Relaxed structures: V3Co

In V3Co, one V atom in 24 was replaced by Al, Ca or Ge. All runs used one cell of 32 atoms, in which the atoms and the lattice relaxed.

Al substituting for V in V3Co (Pm-3n), 1 in 24, relaxed in r2SCAN (our DFT code):
{"group": "I-4m2", "cell": {"a": 9.204, "c": 9.304}, "sites": [["Al", "2a", 0, 0, 0], ["Co", "8i", 0, 0.2494, 0.8726], ["Co", "8i", 0, 0.2518, 0.3763], ["V", "2b", 0, 0, 0.5], ["V", "2c", 0, 0.5, 0.25], ["V", "2d", 0, 0.5, 0.75], ["V", "4e", 0, 0, 0.2641], ["V", "4f", 0, 0.5, 0.5007], ["V", "16j", 0.1241, 0.2479, 0.1248], ["V", "16j", 0.1266, 0.251, 0.6236]]}

Al substituting for V in V3Co (Pm-3n), 1 in 24, relaxed in PBEsol (our DFT code):
{"group": "I-4m2", "cell": {"a": 9.156, "c": 9.25}, "sites": [["Al", "2a", 0, 0, 0], ["Co", "8i", 0, 0.2498, 0.8727], ["Co", "8i", 0, 0.2519, 0.3763], ["V", "2b", 0, 0, 0.5], ["V", "2c", 0, 0.5, 0.25], ["V", "2d", 0, 0.5, 0.75], ["V", "4e", 0, 0, 0.2638], ["V", "4f", 0, 0.5, 0.5006], ["V", "16j", 0.1242, 0.2481, 0.1248], ["V", "16j", 0.1265, 0.2508, 0.6236]]}

Al substituting for V in V3Co (Pm-3n), 1 in 24, relaxed in BEEF-vdW (VASP):
{"group": "I-4m2", "cell": {"a": 9.281, "c": 9.377}, "sites": [["Al", "2a", 0, 0, 0], ["Co", "8i", 0, 0.2497, 0.8728], ["Co", "8i", 0, 0.2518, 0.3762], ["V", "2b", 0, 0, 0.5], ["V", "2c", 0, 0.5, 0.25], ["V", "2d", 0, 0.5, 0.75], ["V", "4e", 0, 0, 0.2627], ["V", "4f", 0, 0.5, 0.5005], ["V", "16j", 0.1243, 0.248, 0.1248], ["V", "16j", 0.1263, 0.2507, 0.6236]]}

Al substituting for V in V3Co (Pm-3n), 1 in 24, relaxed in HSE06 (our DFT code):
{"group": "I-4m2", "cell": {"a": 9.143, "c": 9.257}, "sites": [["Al", "2a", 0, 0, 0], ["Co", "8i", 0, 0.2491, 0.8721], ["Co", "8i", 0, 0.2518, 0.3766], ["V", "2b", 0, 0, 0.5], ["V", "2c", 0, 0.5, 0.25], ["V", "2d", 0, 0.5, 0.75], ["V", "4e", 0, 0, 0.2649], ["V", "4f", 0, 0.5, 0.5005], ["V", "16j", 0.1238, 0.2477, 0.1246], ["V", "16j", 0.1267, 0.2513, 0.6235]]}

Ca substituting for V in V3Co (Pm-3n), 1 in 24, relaxed in r2SCAN (our DFT code):
{"group": "I-4m2", "cell": {"a": 9.306, "c": 9.314}, "sites": [["Ca", "2a", 0, 0, 0], ["Co", "8i", 0, 0.2511, 0.3762], ["Co", "8i", 0, 0.2599, 0.8704], ["V", "2b", 0, 0, 0.5], ["V", "2c", 0, 0.5, 0.25], ["V", "2d", 0, 0.5, 0.75], ["V", "4e", 0, 0, 0.2664], ["V", "4f", 0, 0.5, 0.5009], ["V", "16j", 0.1256, 0.2505, 0.6247], ["V", "16j", 0.1265, 0.2562, 0.1268]]}

Ca substituting for V in V3Co (Pm-3n), 1 in 24, relaxed in PBEsol (our DFT code):
{"group": "I-4m2", "cell": {"a": 9.253, "c": 9.257}, "sites": [["Ca", "2a", 0, 0, 0], ["Co", "8i", 0, 0.2508, 0.3761], ["Co", "8i", 0, 0.2599, 0.8707], ["V", "2b", 0, 0, 0.5], ["V", "2c", 0, 0.5, 0.25], ["V", "2d", 0, 0.5, 0.75], ["V", "4e", 0, 0, 0.2657], ["V", "4f", 0, 0.5, 0.5006], ["V", "16j", 0.1255, 0.2502, 0.6247], ["V", "16j", 0.1265, 0.2562, 0.1268]]}

Ca substituting for V in V3Co (Pm-3n), 1 in 24, relaxed in BEEF-vdW (VASP):
{"group": "I-4m2", "cell": {"a": 9.381, "c": 9.399}, "sites": [["Ca", "2a", 0, 0, 0], ["Co", "8i", 0, 0.2508, 0.3763], ["Co", "8i", 0, 0.2599, 0.8706], ["V", "2b", 0, 0, 0.5], ["V", "2c", 0, 0.5, 0.25], ["V", "2d", 0, 0.5, 0.75], ["V", "4e", 0, 0, 0.266], ["V", "4f", 0, 0.5, 0.5007], ["V", "16j", 0.1254, 0.2503, 0.6246], ["V", "16j", 0.1265, 0.2566, 0.1271]]}

Ca substituting for V in V3Co (Pm-3n), 1 in 24, relaxed in HSE06 (our DFT code):
{"group": "I-4m2", "cell": {"a": 9.243, "c": 9.273}, "sites": [["Ca", "2a", 0, 0, 0], ["Co", "8i", 0, 0.2521, 0.3765], ["Co", "8i", 0, 0.2593, 0.8697], ["V", "2b", 0, 0, 0.5], ["V", "2c", 0, 0.5, 0.25], ["V", "2d", 0, 0.5, 0.75], ["V", "4e", 0, 0, 0.2683], ["V", "4f", 0, 0.5, 0.5016], ["V", "16j", 0.126, 0.2512, 0.6246], ["V", "16j", 0.1261, 0.2557, 0.1269]]}

Ge substituting for V in V3Co (Pm-3n), 1 in 24, relaxed in r2SCAN (our DFT code):
{"group": "I-4m2", "cell": {"a": 9.203, "c": 9.297}, "sites": [["Co", "8i", 0, 0.2507, 0.8735], ["Co", "8i", 0, 0.2511, 0.376], ["Ge", "2a", 0, 0, 0], ["V", "2b", 0, 0, 0.5], ["V", "2c", 0, 0.5, 0.25], ["V", "2d", 0, 0.5, 0.75], ["V", "4e", 0, 0, 0.2629], ["V", "4f", 0, 0.5, 0.5001], ["V", "16j", 0.1246, 0.2484, 0.1247], ["V", "16j", 0.1263, 0.2505, 0.6237]]}

Ge substituting for V in V3Co (Pm-3n), 1 in 24, relaxed in PBEsol (our DFT code):
{"group": "I-4m2", "cell": {"a": 9.155, "c": 9.242}, "sites": [["Co", "8i", 0, 0.251, 0.8736], ["Co", "8i", 0, 0.2514, 0.3761], ["Ge", "2a", 0, 0, 0], ["V", "2b", 0, 0, 0.5], ["V", "2c", 0, 0.5, 0.25], ["V", "2d", 0, 0.5, 0.75], ["V", "4e", 0, 0, 0.2627], ["V", "4f", 0, 0.5, 0.5001], ["V", "16j", 0.1246, 0.2484, 0.1248], ["V", "16j", 0.1263, 0.2504, 0.6238]]}

Ge substituting for V in V3Co (Pm-3n), 1 in 24, relaxed in BEEF-vdW (VASP):
{"group": "I-4m2", "cell": {"a": 9.281, "c": 9.369}, "sites": [["Co", "8i", 0, 0.2513, 0.3759], ["Co", "8i", 0, 0.2513, 0.8736], ["Ge", "2a", 0, 0, 0], ["V", "2b", 0, 0, 0.5], ["V", "2c", 0, 0.5, 0.25], ["V", "2d", 0, 0.5, 0.75], ["V", "4e", 0, 0, 0.2617], ["V", "4f", 0, 0.5, 0.5001], ["V", "16j", 0.1247, 0.2485, 0.1249], ["V", "16j", 0.1261, 0.2502, 0.6238]]}

Ge substituting for V in V3Co (Pm-3n), 1 in 24, relaxed in HSE06 (our DFT code):
{"group": "I-4m2", "cell": {"a": 9.143, "c": 9.249}, "sites": [["Co", "8i", 0, 0.2503, 0.8733], ["Co", "8i", 0, 0.2509, 0.3761], ["Ge", "2a", 0, 0, 0], ["V", "2b", 0, 0, 0.5], ["V", "2c", 0, 0.5, 0.25], ["V", "2d", 0, 0.5, 0.75], ["V", "4e", 0, 0, 0.2642], ["V", "4f", 0, 0.5, 0.0003], ["V", "16j", 0.1243, 0.2483, 0.1246], ["V", "16j", 0.1265, 0.2508, 0.6237]]}
